Computed properties of BaPtNiAs2 (I-4m2)

BaPtNiAs2 was derived from BaIrNiAs2 (I-4m2) by replacing Ir by Pt.

How was it computed?
We optimised the atoms and lattice with plane-wave r2SCAN in our DFT code, keeping the symmetry. For comparison we relaxed it with the hybrid HSE06 (our DFT code), PBEsol (our DFT code) and the hybrid HSEsol+SOC (our DFT code).

Computing times, on virtual CPUs of a shared AMD EPYC server
Method | k-points | One run
r2SCAN (our DFT code) | 9×9×9 | 70 s on 1 CPU
r2SCAN (VASP) | 9×9×9 | not given
PBEsol (our DFT code) | 9×9×9 | 60 s on 1 CPU
v2-sregTM (VASP) | 9×9×9 | not given
r2SCAN+rVV10 (our DFT code) | 9×9×9 | 49 s on 1 CPU
HSE06 (our DFT code) | 7×7×7 | 54 s on 4 CPUs
HSEsol+SOC (our DFT code) | 7×7×7 | 1.9 min on 16 CPUs
PBEsol+DMFT (w2dynamics) | 10×10×10 | not given
One run is the wall time to compute the 5-atom cell from scratch, at fixed geometry with those k-points, plus any analysis of its bands, orbitals and charges, which differs between methods. DMFT's k-points and times are for primitive cells, which can have fewer atoms, and one run covers its bands and all the iterations of its loop.

A machine-learned potential finds that this structure, once disturbed, distorts and gains at least 24 meV per atom. The properties listed below are for a state with no moment on Ni. HSE06 tends to make a metal's bands too wide and its moments too large, so a GGA is often nearer to measurement. HSEsol+SOC tends to make a metal's bands too wide and its moments too large, so a GGA is often nearer to measurement. HSEsol is HSE06's screened hybrid on PBEsol in place of PBE. The density of states is a broadened average over interpolated bands, and can be 20% or more from the value at the Fermi level itself.

What does the calculation predict?
Method | Formation energy (eV/atom) | Volume per atom (Å³) | Density of states at E_F (states/eV per atom) | Highest phonon at Γ (cm⁻¹)
r2SCAN | −0.750 | 21.55 | 0.74 | n/a
HSE06 | −0.748 | 21.35 | 0.50 | 227
PBEsol | −0.674 | 20.64 | 0.81 | 228
HSEsol+SOC | n/a | 20.60 | 0.51 | n/a

It has no band gap in r2SCAN. It has none in HSE06 or HSEsol+SOC either. Dynamical mean-field theory (PBEsol+DMFT in w2dynamics; U = 8.5 eV and J = 0.93 eV on Ni d; a static U of 2 eV on As p) describes the paramagnet at 600 K. Such results depend on U and J, and some true Mott insulators stay metals. The paramagnet is a Fermi liquid. It has a mass enhancement of 1.2 and no large unscreened d moment.

What is known of its stability?
At 0 K, PBEsol finds it unstable, with imaginary vibration at the zone centre (down to 51i cm⁻¹).

Where are the atoms?
The crystal is tetragonal (I-4m2). Its primitive cell in fractional coordinates:
a, b, c = 4.245, 4.245, 6.69 Å; α, β, γ = 108.5°, 71.5°, 90°
Ni 0.25 0.25 0.5
As 0.351 0.649 0.298
As 0.649 0.351 0.702
Ba 0 0 0
Pt 0.75 0.75 0.5